In5AlN2Sb4 (Pm)

This crystal was built from In5AlAs2Sb4 (Pm; itself made from InSb by substitution) by replacing As by N.

r2SCAN: meta-GGA DFT (our DFT code), gave the structure
PBE: plane-wave DFT (our DFT code), relaxed for itself
PET-OMAD-S: machine-learned potential, relaxed for itself

Computing times, on virtual CPUs of a shared Intel Xeon (Granite Rapids) server
Method | k-points | One run
r2SCAN (our DFT code) | 4×7×3 | 3.6 min on 2 CPUs
r2SCAN (VASP) | 4×7×3 | not given
PBE (our DFT code) | 4×7×3 | 2.8 min on 2 CPUs
r2SCAN+D3(BJ) (VASP) | 4×7×3 | not given
PET-OMAD-S | n/a | under 1 s on 1 CPU
One run is the wall time to compute the 12-atom cell from scratch, at fixed geometry with those k-points, plus any analysis of its bands, orbitals and charges, which differs between methods.

The density of states is a broadened average over interpolated bands, and can be 20% or more from the value at the Fermi level itself.

data_In5AlN2Sb4
_symmetry_space_group_name_H-M 'Pm'
_symmetry_Int_Tables_number 6
_cell_length_a 7.382
_cell_length_b 4.163
_cell_length_c 10.274
_cell_angle_alpha 90
_cell_angle_beta 90.71
_cell_angle_gamma 90
loop_
_atom_site_label
_atom_site_fract_x
_atom_site_fract_y
_atom_site_fract_z
Al1 0.5005 0.5 0.9779
N1 0.0118 0 0.2806
N2 0.1492 0.5 0.5622
In1 0.0218 0 0.0689
In2 0.7202 0 0.3198
In3 0.8898 0.5 0.6641
In4 0.1269 0.5 0.3488
In5 0.2673 0 0.622
Sb1 0.489 0.5 0.2344
Sb2 0.3172 0 0.899
Sb3 0.6589 0 0.5849
Sb4 0.8472 0.5 0.9374

Method | Formation energy (eV/atom) | Volume per atom (Å³) | Bulk modulus (GPa) | Density of states within 0.4 eV of E_F (states/eV per atom)
r2SCAN | 0.007 | 26.31 | n/a | 0.15
PBE | 0.129 | 27.18 | n/a | 0.19
PET-OMAD-S | 0.105 | 25.79 | 56 | n/a

It has no band gap in r2SCAN.

At 0 K, PET-OMAD-S finds no imaginary vibration in a supercell of 24 atoms.